Relaxed structures: BeCdSn2As4

In BeCdSn2As4, every Cd atom was replaced by Mg, Zn or Hg. Each began in the structure of BeCdSn2As4, and the atoms and the lattice relaxed within its symmetry.

BeCdSn2As4 (I-4), relaxed in PBEsol:
{"group": "I-4", "cell": {"a": 5.808, "c": 11.735}, "sites": [["As", "8g", 0.222, 0.7763, 0.8854], ["Be", "2a", 0, 0, 0], ["Cd", "2d", 0, 0.5, 0.75], ["Sn", "2b", 0, 0, 0.5], ["Sn", "2c", 0, 0.5, 0.25]]}

BeZnSn2As4 (I-4), held on the lattice of BeCdSn2As4, relaxed in r2SCAN:
{"group": "I-4", "cell": {"a": 5.842, "c": 11.781}, "sites": [["As", "8g", 0.2145, 0.7631, 0.88], ["Be", "2a", 0, 0, 0], ["Sn", "2b", 0, 0, 0.5], ["Sn", "2c", 0, 0.5, 0.25], ["Zn", "2d", 0, 0.5, 0.75]]}

BeZnSn2As4 (I-4), held on the lattice of BeCdSn2As4, relaxed in PBEsol:
{"group": "I-4", "cell": {"a": 5.808, "c": 11.735}, "sites": [["As", "8g", 0.2113, 0.7636, 0.8802], ["Be", "2a", 0, 0, 0], ["Sn", "2b", 0, 0, 0.5], ["Sn", "2c", 0, 0.5, 0.25], ["Zn", "2d", 0, 0.5, 0.75]]}
